Relaxed structures: CuInSe2

One point defect at a time was put into CuInSe2: Se vacancy (next to 1 Cu and 3 In); Cu-on-In antisite; H interstitial. The perfect cell has 36 atoms. Its lattice was held, and the atoms relaxed.

CuInSe2 (P3m1), relaxed in PBE (VASP):
{"group": "P3m1", "cell": {"a": 4.148, "c": 6.853}, "sites": [["Cu", "1b", "1/3", "2/3", 0.4681], ["In", "1c", "2/3", "1/3", 0.0271], ["Se", "1b", "1/3", "2/3", 0.8424], ["Se", "1c", "2/3", "1/3", 0.4024]]}

A neutral Se vacancy (next to 1 Cu and 3 In) in CuInSe2 (P3m1), 36-atom cell, spin-polarized, relaxed in PBE (VASP):
{"group": "R3m", "cell": {"a": 12.445, "c": 20.558}, "sites": [["Cu", "3a", 0, 0, 0.2469], ["Cu", "3a", 0, 0, 0.6048], ["Cu", "3a", 0, 0, 0.9321], ["Cu", "18c", 0.0008, 0.3352, 0.2693], ["In", "9b", 0.0888, 0.1776, 0.452], ["In", "9b", 0.1074, 0.5537, 0.4524], ["In", "9b", 0.1081, 0.554, 0.7839], ["Se", "3a", 0, 0, 0.0586], ["Se", "3a", 0, 0, 0.7295], ["Se", "9b", 0.1101, 0.5551, 0.5785], ["Se", "9b", 0.1109, 0.5554, 0.9109], ["Se", "9b", 0.111, 0.2219, 0.5801], ["Se", "18c", 0.0029, 0.3291, 0.3943]]}

A neutral Cu-on-In antisite in CuInSe2 (P3m1), 36-atom cell, spin-polarized, relaxed in PBE (VASP):
{"group": "R3m", "cell": {"a": 12.445, "c": 20.558}, "sites": [["Cu", "3a", 0, 0, 0.229], ["Cu", "9b", 0.2167, 0.1084, 0.3741], ["Cu", "9b", 0.2216, 0.4432, 0.3781], ["Cu", "9b", 0.2219, 0.111, 0.051], ["In", "3a", 0, 0, 0.564], ["In", "3a", 0, 0, 0.8976], ["In", "18c", 0.0079, 0.3386, 0.896], ["Se", "3a", 0, 0, 0.0235], ["Se", "3a", 0, 0, 0.3457], ["Se", "3a", 0, 0, 0.69], ["Se", "9b", 0.2071, 0.1035, 0.1737], ["Se", "9b", 0.2218, 0.4436, 0.505], ["Se", "9b", 0.2221, 0.111, 0.5043], ["Se", "18c", 0.0005, 0.3335, 0.0226]]}

A neutral H interstitial in CuInSe2 (P3m1), 36-atom cell, relaxed in PBE (VASP):
{"group": "R3m", "cell": {"a": 12.445, "c": 20.558}, "sites": [["Cu", "9b", 0.1102, 0.2203, 0.4902], ["Cu", "9b", 0.1102, 0.2205, 0.1528], ["Cu", "9b", 0.111, 0.222, 0.8281], ["H", "3a", 0, 0, 0.3637], ["In", "9b", 0.193, 0.0965, 0.3439], ["In", "9b", 0.2194, 0.1097, 0.0075], ["In", "9b", 0.2207, 0.1104, 0.6783], ["Se", "9b", 0.0994, 0.5497, 0.9443], ["Se", "9b", 0.1019, 0.5509, 0.6187], ["Se", "9b", 0.1106, 0.2212, 0.6171], ["Se", "9b", 0.2214, 0.4429, 0.1353], ["Se", "9b", 0.2216, 0.4432, 0.8003], ["Se", "9b", 0.2221, 0.4442, 0.4705]]}
